Relaxed structures: CuNiO2

The outermost plane of Cu on both faces of a (100) film of CuNiO2 was replaced by Li, Na or Ag. The film has 12 atoms in its cell. They relaxed, at the in-plane lattice that an earlier step gave it.

A (100) film of CuNiO2, about 7 Å thick (on the ordered crystal's own axes), spin-polarized, relaxed in PBEsol:
12
Lattice="5.4715 0 0 0 2.8126 0 0 0 18.7787" pbc="T T F"
O 2.322 0 6.657
Cu 0.955 1.406 6.928
Ni 3.61 1.406 7.072
O 5.055 0 7.337
O 3.483 1.406 9.051
Cu 2.134 0 9.389
Ni 4.87 0 9.389
O 0.786 1.406 9.728
O 4.685 0 11.441
Ni 0.659 1.406 11.707
Cu 3.314 1.406 11.851
O 1.947 0 12.122

A (100) film of CuNiO2, about 7 Å thick (on the ordered crystal's own axes), with Li for the outermost Cu, spin-polarized, relaxed in PBEsol:
12
Lattice="5.4715 0 0 0 2.8126 0 0 0 18.4655" pbc="T T F"
O 2.233 0 6.958
Li 0.738 1.406 7.025
Ni 3.424 1.406 7.013
O 4.624 0 7.255
O 0.683 1.406 8.96
Cu 2.134 0 9.233
Ni 4.87 0 9.233
O 3.586 1.406 9.505
O 5.116 0 11.211
Li 3.531 1.406 11.441
O 2.036 0 11.508
Ni 0.845 1.406 11.452

A (100) film of CuNiO2, about 7 Å thick (on the ordered crystal's own axes), with Na for the outermost Cu, spin-polarized, relaxed in PBEsol:
12
Lattice="5.4715 0 0 0 2.8126 0 0 0 18.4655" pbc="T T F"
O 2.435 0 6.246
Na 0.72 1.406 6.58
Ni 3.441 1.406 6.807
O 4.53 0 7.335
O 0.773 1.406 8.934
Cu 2.134 0 9.233
Ni 4.87 0 9.233
O 3.496 1.406 9.532
O 5.211 0 11.131
Ni 0.827 1.406 11.659
Na 3.549 1.406 11.886
O 1.834 0 12.22

A (100) film of CuNiO2, about 7 Å thick (on the ordered crystal's own axes), with Ag for the outermost Cu, spin-polarized, relaxed in PBEsol:
12
Lattice="5.4715 0 0 0 2.8126 0 0 0 18.4655" pbc="T T F"
O 2.991 0 5.772
Ni 3.876 1.406 6.547
Ag 1.254 1.406 6.651
O 4.797 0 7.328
O 0.777 1.406 9.091
Cu 2.134 0 9.233
Ni 4.87 0 9.233
O 3.492 1.406 9.375
O 4.943 0 11.137
Ag 3.015 1.406 11.814
Ni 0.393 1.406 11.919
O 1.278 0 12.694
